Relaxed structures: Hf3TiTe8

Sheets with different numbers of (0001) layers were taken from layered Hf3TiTe8, stacked as in the bulk. Each sheet stands free in vacuum, and its atoms and in-plane lattice relaxed.

Hf3TiTe8 (R-3m), relaxed in rVV10 (our DFT code):
{"group": "R-3m", "cell": {"a": 7.917, "c": 20.823}, "sites": [["Hf", "9d", 0, 0.5, 0.5], ["Te", "6c", 0, 0, 0.2534], ["Te", "18h", 0.0077, 0.5038, 0.2513], ["Ti", "3b", 0, 0, 0.5]]}

Hf3TiTe8 (R-3m), relaxed in rev-vdW-DF2 (CP2K):
{"group": "R-3m", "cell": {"a": 7.85, "c": 20.876}, "sites": [["Hf", "9d", 0, 0.5, 0.5], ["Te", "6c", 0, 0, 0.2527], ["Te", "18h", 0.0069, 0.5034, 0.2507], ["Ti", "3b", 0, 0, 0.5]]}

A sheet of Hf3TiTe8 (R-3m), 1 layer, relaxed in r2SCAN+D3(BJ) (our DFT code):
12
Lattice="7.8713 0 0 -3.9356 6.8167 0 0 0 16.6102" pbc="T T F"
Te 3.936 2.272 6.537
Te 0 2.325 6.583
Te -1.922 5.654 6.583
Te 1.922 5.654 6.583
Hf 1.968 1.136 8.305
Hf 5.903 1.136 8.305
Ti 0 4.544 8.305
Hf 3.936 4.544 8.305
Te -1.922 3.435 10.028
Te 1.922 3.435 10.028
Te 0 6.764 10.028
Te 0 0 10.073

A sheet of Hf3TiTe8 (R-3m), 1 layer, relaxed in rVV10 (our DFT code):
12
Lattice="7.9226 0 0 -3.9613 6.8611 0 0 0 16.6102" pbc="T T F"
Te 0 2.341 6.547
Te 3.961 2.287 6.5
Te -1.934 5.691 6.547
Te 1.934 5.691 6.547
Hf 1.981 1.144 8.305
Hf 5.942 1.144 8.305
Ti 0 4.574 8.305
Hf 3.961 4.574 8.305
Te 0 0 10.11
Te -1.934 3.458 10.063
Te 1.934 3.458 10.063
Te 0 6.807 10.063

A sheet of Hf3TiTe8 (R-3m), 1 layer, relaxed in rev-vdW-DF2 (CP2K):
12
Lattice="7.8536 0 0 -3.9268 6.8014 0 0 0 16.6102" pbc="T T F"
Te 3.927 2.267 6.508
Te 0 2.315 6.553
Te -1.922 5.644 6.553
Te 1.922 5.644 6.553
Hf 1.963 1.134 8.305
Hf 5.89 1.134 8.305
Ti 0 4.534 8.305
Hf 3.927 4.534 8.305
Te 0 0 10.102
Te -1.922 3.425 10.057
Te 1.922 3.425 10.057
Te 0 6.754 10.057

A sheet of Hf3TiTe8 (R-3m), 2 layers, relaxed in r2SCAN+D3(BJ) (our DFT code):
24
Lattice="7.8599 0 0 -3.9299 6.8068 0 0 0 23.5515" pbc="T T F"
Te 3.93 2.269 6.531
Te 0 2.325 6.578
Te -1.916 5.644 6.578
Te 1.916 5.644 6.578
Hf 1.964 1.134 8.3
Hf 5.896 1.134 8.3
Ti 0 4.538 8.315
Hf 3.93 4.539 8.3
Te -1.922 3.428 10.027
Te 1.922 3.428 10.027
Te 0 6.758 10.027
Te 0 0 10.067
Te 1.922 1.11 13.525
Te 5.937 1.11 13.525
Te 0 4.538 13.485
Te 3.93 4.587 13.525
Ti 0 0 15.236
Hf -1.964 3.404 15.252
Hf 1.964 3.404 15.252
Hf 0 6.806 15.252
Te 0 2.213 16.973
Te 3.93 2.269 17.02
Te -2.014 5.7 16.973
Te 2.014 5.7 16.973

A sheet of Hf3TiTe8 (R-3m), 2 layers, relaxed in rVV10 (our DFT code):
24
Lattice="7.9161 0 0 -3.958 6.8555 0 0 0 23.5515" pbc="T T F"
Te 0 2.344 6.539
Te 3.958 2.285 6.489
Te -1.928 5.683 6.539
Te 1.928 5.683 6.539
Hf 1.977 1.142 8.294
Hf 5.939 1.142 8.294
Ti 0 4.57 8.317
Hf 3.958 4.572 8.294
Te 0 0 10.101
Te -1.937 3.452 10.061
Te 1.937 3.452 10.061
Te 0 6.807 10.061
Te 1.937 1.118 13.491
Te 5.979 1.118 13.491
Te 0 4.57 13.45
Te 3.958 4.619 13.491
Ti 0 0 15.235
Hf -1.977 3.429 15.257
Hf 1.977 3.429 15.257
Hf 0 6.854 15.257
Te 0 2.226 17.012
Te -2.03 5.742 17.012
Te 2.03 5.742 17.012
Te 3.958 2.285 17.063

A sheet of Hf3TiTe8 (R-3m), 2 layers, relaxed in rev-vdW-DF2 (CP2K):
24
Lattice="7.8512 0 0 -3.9256 6.7993 0 0 0 23.5515" pbc="T T F"
Te 3.926 2.266 6.506
Te 0 2.318 6.552
Te -1.918 5.64 6.552
Te 1.918 5.64 6.552
Hf 1.961 1.132 8.302
Hf 5.89 1.132 8.302
Ti 0 4.533 8.32
Hf 3.926 4.534 8.302
Te 0 0 10.097
Te -1.925 3.421 10.059
Te 1.925 3.421 10.059
Te 0 6.756 10.059
Te 1.925 1.112 13.493
Te 5.926 1.112 13.493
Te 0 4.533 13.454
Te 3.926 4.576 13.493
Ti 0 0 15.231
Hf -1.961 3.4 15.25
Hf 1.961 3.4 15.25
Hf 0 6.798 15.25
Te 0 2.215 16.999
Te 3.926 2.266 17.045
Te -2.007 5.692 16.999
Te 2.007 5.692 16.999

A sheet of Hf3TiTe8 (R-3m), 3 layers, relaxed in r2SCAN+D3(BJ) (our DFT code):
36
Lattice="7.8577 0 0 -3.9289 6.805 0 0 0 30.4928" pbc="T T F"
Te 3.929 2.268 6.538
Te 0 2.325 6.586
Te -1.916 5.643 6.586
Te 1.916 5.643 6.586
Hf 1.964 1.134 8.307
Hf 5.894 1.134 8.307
Ti 0 4.537 8.324
Hf 3.929 4.537 8.307
Te -1.922 3.427 10.035
Te 1.922 3.427 10.035
Te 0 6.756 10.035
Te 0 0 10.074
Te 1.919 1.108 13.523
Te 5.938 1.108 13.523
Te 0 4.537 13.481
Te 3.929 4.589 13.523
Ti 0 0 15.246
Hf 3.929 0 15.246
Hf -1.964 3.403 15.246
Hf 1.964 3.403 15.246
Te 0 2.216 16.97
Te 3.929 2.268 17.012
Te -2.01 5.697 16.97
Te 2.01 5.697 16.97
Te 0 0 20.419
Te 3.929 0.049 20.458
Te 2.007 3.378 20.458
Te 5.851 3.378 20.458
Hf 0 2.268 22.185
Ti 3.929 2.268 22.169
Hf -1.965 5.671 22.185
Hf 1.965 5.671 22.185
Te 2.013 1.162 23.907
Te 5.845 1.162 23.907
Te 3.929 4.48 23.907
Te 0 4.537 23.955

A sheet of Hf3TiTe8 (R-3m), 3 layers, relaxed in rVV10 (our DFT code):
36
Lattice="7.9191 0 0 -3.9596 6.8582 0 0 0 30.4928" pbc="T T F"
Te 3.96 2.286 6.507
Te 0 2.346 6.558
Te -1.928 5.685 6.558
Te 1.928 5.685 6.558
Hf 1.978 1.142 8.312
Hf 5.941 1.142 8.312
Ti 0 4.572 8.339
Hf 3.96 4.574 8.312
Te 0 0 10.118
Te -1.938 3.453 10.078
Te 1.938 3.453 10.078
Te 0 6.81 10.078
Te 0 4.572 13.443
Te 1.934 1.116 13.486
Te 5.985 1.116 13.486
Te 3.96 4.625 13.486
Ti 0 0 15.246
Hf 3.96 0 15.246
Hf -1.98 3.429 15.246
Hf 1.98 3.429 15.246
Te 0 2.233 17.007
Te -2.026 5.742 17.007
Te 2.026 5.742 17.007
Te 3.96 2.286 17.05
Te 0 0 20.375
Te 3.96 0.048 20.415
Te 2.021 3.405 20.415
Te 5.898 3.405 20.415
Hf 0 2.284 22.181
Ti 3.96 2.286 22.154
Hf -1.982 5.716 22.181
Hf 1.982 5.716 22.181
Te 2.032 1.173 23.935
Te 5.888 1.173 23.935
Te 3.96 4.512 23.935
Te 0 4.572 23.986

A sheet of Hf3TiTe8 (R-3m), 3 layers, relaxed in rev-vdW-DF2 (CP2K):
36
Lattice="7.8484 0 0 -3.9242 6.7969 0 0 0 30.4928" pbc="T T F"
Te 0 2.318 6.526
Te 3.924 2.266 6.479
Te -1.917 5.638 6.526
Te 1.917 5.638 6.526
Hf 1.961 1.132 8.276
Hf 5.887 1.132 8.276
Ti 0 4.531 8.298
Hf 3.924 4.532 8.276
Te -1.925 3.42 10.036
Te 1.925 3.42 10.036
Te 0 6.754 10.036
Te 0 0 10.073
Te 1.921 1.109 13.491
Te 5.927 1.109 13.491
Te 0 4.531 13.45
Te 3.924 4.578 13.491
Ti 0 0 15.246
Hf 3.924 0 15.246
Hf -1.962 3.398 15.246
Hf 1.962 3.398 15.246
Te 0 2.219 17.002
Te 3.924 2.266 17.042
Te -2.003 5.688 17.002
Te 2.003 5.688 17.002
Te 0 0 20.42
Te 3.924 0.043 20.457
Te 2 3.377 20.457
Te 5.849 3.377 20.457
Hf 0 2.265 22.217
Ti 3.924 2.266 22.195
Hf -1.963 5.665 22.217
Hf 1.963 5.665 22.217
Te 2.007 1.159 23.966
Te 5.841 1.159 23.966
Te 0 4.531 24.014
Te 3.924 4.479 23.966
